Relaxed structures: WAsI

In WAsI, every As atom was replaced by P or Sb. Each began in the structure of WAsI, and the atoms and the lattice relaxed within its symmetry.

WAsI (P-6m2), unstable to distortion according to a learned potential, relaxed in rev-vdW-DF2 (Quantum ESPRESSO):
{"group": "P-6m2", "cell": {"a": 3.393, "c": 12.955}, "sites": [["As", "2h", "1/3", "2/3", 0.1279], ["I", "2g", 0, 0, 0.344], ["W", "1a", 0, 0, 0], ["W", "1d", "1/3", "2/3", 0.5]]}

WSbI (P-6m2), held on the lattice of WAsI, relaxed in rev-vdW-DF2 (Quantum ESPRESSO):
{"group": "P-6m2", "cell": {"a": 3.393, "c": 12.954}, "sites": [["I", "2g", 0, 0, 0.3501], ["Sb", "2h", "1/3", "2/3", 0.1442], ["W", "1a", 0, 0, 0], ["W", "1d", "1/3", "2/3", 0.5]]}
